Computed properties of Pb3Si7 (I-4m2)

Pb3Si7 was modelled from Sn3Si7 (I-4m2; itself made from Si by substitution) by replacing Sn by Pb.

How was it computed?
r2SCAN: meta-GGA DFT (VASP), gave the structure
PET-OMat-S: machine-learned potential, relaxed for itself

Computing times, on virtual CPUs of a shared Intel Xeon server
Method | k-points | One run
r2SCAN (VASP) | 8×8×8 | 4.7 min on 4 CPUs
LAK (VASP) | 8×8×8 | 40 min on 2 CPUs
PET-OMat-S | n/a | under 1 s on 1 CPU
One run is the wall time to compute the 10-atom cell from scratch, at fixed geometry with those k-points, plus any analysis of its bands, orbitals and charges, which differs between methods.

The cell's proportions changed by 34% as it relaxed. A machine-learned potential finds that this structure, once disturbed, distorts and gains at least 41 meV per atom. The density of states is a broadened average over interpolated bands, and can be 20% or more from the value at the Fermi level itself.

Where are the atoms?
data_Pb3Si7
_symmetry_space_group_name_H-M 'I-4m2'
_symmetry_Int_Tables_number 119
_cell_length_a 3.78
_cell_length_b 3.78
_cell_length_c 35.852
_cell_angle_alpha 90
_cell_angle_beta 90
_cell_angle_gamma 90
loop_
_atom_site_label
_atom_site_fract_x
_atom_site_fract_y
_atom_site_fract_z
Si1 0.5 0 0.1725
Si2 0 0 0.2115
Si3 0 0 0.3652
Si4 0 0.5 0.25
Pb1 0 0.5 0.0788
Pb2 0 0 0

What does the calculation predict?
Method | Formation energy (eV/atom) | Volume per atom (Å³) | Density of states at E_F (states/eV per atom)
r2SCAN | 0.203 | 25.61 | 0.32
PET-OMat-S | 0.184 | 25.83 | n/a

It has no band gap in r2SCAN, and the states at the Fermi level are mainly Pb p and Si p.

What is known of its stability?
At 0 K, PET-OMat-S finds it unstable against strain. In r2SCAN it is unstable against its elements.